Relaxed structures: Ru2PSb

One point defect at a time was put into Ru2PSb: P vacancy; Sb-on-Ru antisite (11-fold site); P interstitial. The perfect cell has 32 atoms. Its lattice was held, and the atoms relaxed.

A neutral P vacancy in Ru2PSb (Pmn21), 32-atom cell, relaxed in PBE:
31
Lattice="-6.2823 0 -6.2683 6.2823 0 -6.2683 0 -6.4661 -6.2683" pbc="T T T"
Ru 0 -4.499 -14.449
Ru 0 -1.753 -13.801
Sb -1.576 -6.226 -12.938
Sb 1.576 -6.226 -12.938
Sb -4.771 -6.129 -12.878
Sb 4.771 -6.129 -12.878
P -3.217 -3.612 -12.151
P 3.217 -3.612 -12.151
P 0 -3.535 -12.192
Ru -1.552 -1.88 -11.231
Ru 1.552 -1.88 -11.231
Ru -1.554 -4.656 -10.758
Ru 1.554 -4.656 -10.758
Ru -4.629 -4.742 -10.583
Ru 4.629 -4.742 -10.583
Sb 0 -0.246 -9.729
P -4.71 -2.876 -9.027
P -1.534 -2.887 -8.996
P 1.534 -2.887 -8.996
P 4.71 -2.876 -9.027
Ru 0 -4.635 -8.343
Ru -3.071 -4.562 -8.142
Ru 3.071 -4.562 -8.142
Ru -3.153 -1.795 -7.51
Ru 0 -1.808 -7.546
Ru 3.153 -1.795 -7.51
Ru -1.694 -1.91 -4.953
Ru 1.694 -1.91 -4.953
Sb 0 -0.318 -3.62
Sb -3.11 -0.264 -3.489
Sb 3.11 -0.264 -3.489

A neutral Sb-on-Ru antisite (11-fold site) in Ru2PSb (Pmn21), 32-atom cell, relaxed in PBE:
32
Lattice="-6.2823 0 -6.2683 6.2823 0 -6.2683 0 -6.4661 -6.2683" pbc="T T T"
Sb 0 -4.51 -14.55
Ru 0 -1.97 -13.842
Sb -4.724 -6.251 -12.944
Sb 4.724 -6.251 -12.944
Sb -1.595 -6.296 -12.823
Sb 1.595 -6.296 -12.823
P -3.21 -3.643 -12.149
P 3.21 -3.643 -12.149
P 0 -3.188 -11.85
Ru -1.843 -1.858 -11.313
Ru 1.843 -1.858 -11.313
Ru -1.549 -4.58 -10.73
Ru 1.549 -4.58 -10.73
Ru -4.801 -4.724 -10.569
Ru 4.801 -4.724 -10.569
Sb 0 -0.544 -9.945
P -4.535 -2.733 -9.073
P 4.535 -2.733 -9.073
P -1.581 -2.891 -9.035
P 1.581 -2.891 -9.035
Ru -2.987 -4.564 -8.119
Ru 2.987 -4.564 -8.119
Ru 0 -4.533 -8.077
Ru -3.031 -1.818 -7.551
Ru 0 -1.779 -7.6
Ru 3.031 -1.818 -7.551
P 0 -3.625 -5.868
Ru -1.531 -2.005 -5
Ru 1.531 -2.005 -5
Sb 0 -0.2 -3.554
Sb -3.104 -0.191 -3.488
Sb 3.104 -0.191 -3.488

A neutral P interstitial in Ru2PSb (Pmn21), 32-atom cell, relaxed in PBE:
33
Lattice="-6.2823 0 -6.2683 6.2823 0 -6.2683 0 -6.4661 -6.2683" pbc="T T T"
Ru 0.008 -4.7 -14.43
Ru 0.081 -1.963 -13.933
Sb 1.621 -6.422 -13.049
Sb -4.856 -6.223 -12.946
Sb -1.549 -6.239 -12.817
P 3.071 -3.543 -12.288
P 0.027 -3.701 -12.239
P -3.071 -3.832 -12.115
Ru -1.502 -2.166 -11.263
Ru 1.495 -1.924 -11.29
Ru 1.599 -4.791 -10.944
Ru 4.608 -4.645 -10.878
Ru -4.786 -4.783 -10.71
Ru -1.334 -4.823 -10.539
Sb -0.15 -0.246 -9.908
P 4.693 -3.065 -9.103
P -4.707 -2.962 -9.146
P -1.679 -2.922 -9.011
P 1.472 -2.334 -9.025
P 1.192 -4.404 -8.776
Ru -3.315 -4.484 -8.199
Ru 3.325 -4.832 -8.123
Ru -0.636 -4.52 -7.565
Ru 3.246 -2.041 -7.624
Ru -3.263 -1.722 -7.608
Ru -0.214 -1.774 -7.529
Sb 4.658 -0.161 -6.641
P -0.059 -3.343 -5.704
Ru 1.79 -2.099 -5.124
Ru -1.852 -1.894 -5.054
Sb 0.04 -0.563 -3.659
Sb 3.148 -0.365 -3.676
Sb -3.101 -0.209 -3.474
